Triclinic Mg3ZnCd2S4Se2 from first principles

Mg3ZnCd2S4Se2 was built from Mg2CdS2Se (Cmc21) by replacing 25% of the Mg by Zn in an ordered pattern.

How was it computed?
r2SCAN: meta-GGA DFT (VASP), gave the structure
HSE06: hybrid DFT (VASP), relaxed for itself

Computing times, on virtual CPUs of a shared Intel Xeon server
Method | k-points | One run
r2SCAN (VASP) | 4×4×4 | 3 min on 6 CPUs
HSE06 (VASP) | 2×2×2 | 5.3 min on 2 CPUs
SCAN0 (VASP) | 2×2×2 | 2.3 min on 4 CPUs
One run is the wall time to compute the 12-atom cell from scratch, at fixed geometry with those k-points, plus any analysis of its bands, orbitals and charges, which differs between methods. Semilocal runs correct the energies, forces and stresses of HSE06 (VASP) for a coarse k-mesh, and a single run's time leaves them out.

The formation energy's elemental references include the S8 molecule. Optical values are for the mean permittivity over polarisations, from direct transitions, broadened by 0.1 eV or more, and lack excitons, local fields and phonons. They have a k-mesh of their own (6×6×6), which can leave them a few per cent off. The onset of absorption is not the band gap. In tests on known crystals, it was typically 23% too low in PBEsol and 8% too low in r2SCAN. The HSE06 k-mesh is coarse, which can put its gap about 0.1 eV off.

Where are the atoms?
data_Mg3ZnCd2S4Se2
_symmetry_space_group_name_H-M 'P1'
_symmetry_Int_Tables_number 1
_cell_length_a 6.616
_cell_length_b 7.065
_cell_length_c 7.096
_cell_angle_alpha 119.74
_cell_angle_beta 90.04
_cell_angle_gamma 90.03
loop_
_atom_site_label
_atom_site_fract_x
_atom_site_fract_y
_atom_site_fract_z
Zn1 0.999 0.9861 0.6517
Mg1 0.4996 0.014 0.3519
Mg2 0.0009 0.3343 0.3484
Mg3 0.4996 0.6698 0.6522
S1 0.3541 0.9863 0.6524
S2 0.8707 0.0131 0.3571
S3 0.3701 0.3345 0.3486
S4 0.8706 0.6755 0.6508
Se1 0.8852 0.3091 0.9897
Se2 0.3849 0.6809 0.0006
Cd1 0.483 0.3164 0.9967
Cd2 0.9826 0.68 0.9999

What does the calculation predict?
Property | r2SCAN | HSE06
Band gap (eV) | 2.67 | 3.17
Formation energy (eV/atom) | −1.216 | −1.158
Volume per atom (Å³) | 24.00 | 24.13
Onset of strong absorption (10 per μm), in eV | 3.93 | n/a

In r2SCAN the gap is direct; the valence edge is mainly S p and Se p. SCAN0 typically makes a semiconductor's gap 0.7 eV too wide. The hybrid SCAN0 in the program VASP disagrees on the band gap, giving 4.14 eV. LDA in the program Quantum ESPRESSO disagrees on the band gap, giving 1.85 eV.

What is known of its stability?
Its r2SCAN energy of mixing from Mg2CdS2Se and Zn2CdS2Se in the Cmc21 structure is +4 meV/atom.